Relaxed structures: CsCaBr3

Films of CsCaBr3 with (10-10) faces were cut to different thicknesses. Each has the bulk's composition, and bare surfaces. The in-plane lattice was held at the bulk's, and all atoms relaxed.

CsCaBr3 (P63/mmc), relaxed in r2SCAN:
{"group": "P6_3/mmc", "cell": {"a": 7.847, "c": 7.12}, "sites": [["Br", "6h", 0.1665, 0.3331, 0.25], ["Ca", "2a", 0, 0, 0], ["Cs", "2d", "1/3", "2/3", 0.75]]}

The (10-10) surface of CsCaBr3 (P63/mmc), 6.7 Å film, relaxed in r2SCAN:
10
Lattice="7.8479 0 0 0 7.1205 0 0 0 17.4851" pbc="T T F"
Br 3.924 5.34 6.486
Cs 0 5.34 6.803
Br 1.938 1.78 7.614
Br 5.91 1.78 7.614
Ca 3.924 0 8.743
Ca 3.924 3.56 8.743
Br 1.938 5.34 9.871
Br 5.91 5.34 9.871
Cs 0 1.78 10.682
Br 3.924 1.78 10.999

The (10-10) surface of CsCaBr3 (P63/mmc), 6.7 Å film, relaxed in PBEsol:
10
Lattice="7.7084 0 0 0 7.0565 0 0 0 17.4851" pbc="T T F"
Br 3.854 5.292 6.506
Cs 0 5.292 6.853
Br 1.887 1.764 7.623
Br 5.821 1.764 7.623
Ca 3.854 0 8.743
Ca 3.854 3.528 8.743
Br 1.887 5.292 9.862
Br 5.821 5.292 9.862
Cs 0 1.764 10.632
Br 3.854 1.764 10.979

The (10-10) surface of CsCaBr3 (P63/mmc), 13.4 Å film, relaxed in r2SCAN:
20
Lattice="7.8479 0 0 0 7.1205 0 0 0 24.1614" pbc="T T F"
Br 3.924 5.34 6.392
Cs 0 5.34 6.794
Br 1.906 1.78 7.583
Br 5.942 1.78 7.583
Ca 3.924 0.016 8.628
Ca 3.924 3.545 8.628
Br 1.992 5.34 9.831
Br 5.856 5.34 9.831
Br 3.924 1.78 10.916
Cs 0 1.78 10.975
Br 0 5.34 13.245
Cs 3.924 5.34 13.187
Br 1.932 1.78 14.331
Br 5.916 1.78 14.331
Ca 0 3.576 15.534
Ca 0 7.105 15.534
Br 2.018 5.34 16.578
Br 5.83 5.34 16.578
Cs 3.924 1.78 17.367
Br 0 1.78 17.77

The (10-10) surface of CsCaBr3 (P63/mmc), 13.4 Å film, relaxed in PBEsol:
20
Lattice="7.7084 0 0 0 7.0565 0 0 0 24.1614" pbc="T T F"
Br 3.854 5.292 6.47
Cs 0 5.292 6.906
Br 1.851 1.764 7.658
Br 5.858 1.764 7.658
Ca 3.854 0.016 8.686
Ca 3.854 3.512 8.686
Br 1.944 5.292 9.884
Br 5.764 5.292 9.884
Cs 0 1.764 10.987
Br 3.854 1.764 10.954
Br 0 5.292 13.207
Cs 3.854 5.292 13.174
Br 1.91 1.764 14.278
Br 5.798 1.764 14.278
Ca 0 3.545 15.475
Ca 0 7.04 15.475
Br 2.003 5.292 16.503
Br 5.705 5.292 16.503
Cs 3.854 1.764 17.255
Br 0 1.764 17.691

The (10-10) surface of CsCaBr3 (P63/mmc), 20.0 Å film, relaxed in r2SCAN:
30
Lattice="7.8479 0 0 0 7.1205 0 0 0 30.8377" pbc="T T F"
Br 3.924 5.34 6.332
Cs 0 5.34 6.735
Br 1.906 1.78 7.522
Br 5.942 1.78 7.522
Ca 3.924 0.016 8.568
Ca 3.924 3.545 8.568
Br 1.993 5.34 9.771
Br 5.855 5.34 9.771
Cs 0 1.78 10.907
Br 3.924 1.78 10.855
Br 0 5.34 13.154
Cs 3.924 5.34 13.152
Br 1.961 1.78 14.289
Br 5.887 1.78 14.289
Ca 0 0 15.419
Ca 0 3.56 15.419
Br 1.961 5.34 16.549
Br 5.887 5.34 16.549
Br 0 1.78 17.684
Cs 3.924 1.78 17.685
Cs 0 5.34 19.931
Br 3.924 5.34 19.983
Br 1.993 1.78 21.066
Br 5.855 1.78 21.066
Ca 3.924 3.576 22.27
Ca 3.924 7.105 22.27
Br 1.906 5.34 23.315
Br 5.942 5.34 23.315
Cs 0 1.78 24.103
Br 3.924 1.78 24.506

The (10-10) surface of CsCaBr3 (P63/mmc), 20.0 Å film, relaxed in PBEsol:
30
Lattice="7.7084 0 0 0 7.0565 0 0 0 30.8377" pbc="T T F"
Br 3.854 5.292 6.472
Cs 0 5.292 6.909
Br 1.85 1.764 7.659
Br 5.858 1.764 7.659
Ca 3.854 0.017 8.688
Ca 3.854 3.512 8.688
Br 1.946 5.292 9.886
Br 5.763 5.292 9.886
Cs 0 1.764 10.992
Br 3.854 1.764 10.954
Br 0 5.292 13.175
Cs 3.854 5.292 13.191
Br 1.943 1.764 14.298
Br 5.766 1.764 14.298
Ca 0 0 15.419
Ca 0 3.528 15.419
Br 1.943 5.292 16.539
Br 5.766 5.292 16.539
Cs 3.854 1.764 17.647
Br 0 1.764 17.663
Cs 0 5.292 19.846
Br 3.854 5.292 19.884
Br 1.946 1.764 20.951
Br 5.763 1.764 20.951
Ca 3.854 3.545 22.15
Ca 3.854 7.04 22.15
Br 1.85 5.292 23.179
Br 5.858 5.292 23.179
Cs 0 1.764 23.929
Br 3.854 1.764 24.366
